Relaxed structures: NaAgSn

In NaAgSn, one Sn atom in 12 was replaced by Al or In. All runs used one cell of 36 atoms, in which the atoms and the lattice relaxed.

Al substituting for Sn in NaAgSn (P63/mmc), 1 in 12, relaxed in PBE (VASP):
{"group": "P-62m", "cell": {"a": 8.622, "c": 12.727}, "sites": [["Ag", "2e", 0, 0, 0.2635], ["Ag", "3f", 0, 0.3328, 0], ["Ag", "3g", 0, 0.3173, 0.5], ["Ag", "4h", "1/3", "2/3", 0.2508], ["Al", "1b", 0, 0, 0.5], ["Na", "6i", 0, 0.6655, 0.3762], ["Na", "6i", 0, 0.6675, 0.1258], ["Sn", "1a", 0, 0, 0], ["Sn", "2c", "1/3", "2/3", 0], ["Sn", "2d", "1/3", "2/3", 0.5], ["Sn", "6i", 0, 0.333, 0.2527]]}

In substituting for Sn in NaAgSn (P63/mmc), 1 in 12, relaxed in PBE (VASP):
{"group": "P-62m", "cell": {"a": 8.653, "c": 12.78}, "sites": [["Ag", "2e", 0, 0, 0.2527], ["Ag", "3f", 0, 0.6651, 0], ["Ag", "3g", 0, 0.667, 0.5], ["Ag", "4h", "1/3", "2/3", 0.2501], ["In", "1a", 0, 0, 0], ["Na", "6i", 0, 0.3328, 0.1252], ["Na", "6i", 0, 0.334, 0.3749], ["Sn", "1b", 0, 0, 0.5], ["Sn", "2c", "1/3", "2/3", 0], ["Sn", "2d", "1/3", "2/3", 0.5], ["Sn", "6i", 0, 0.6666, 0.2482]]}
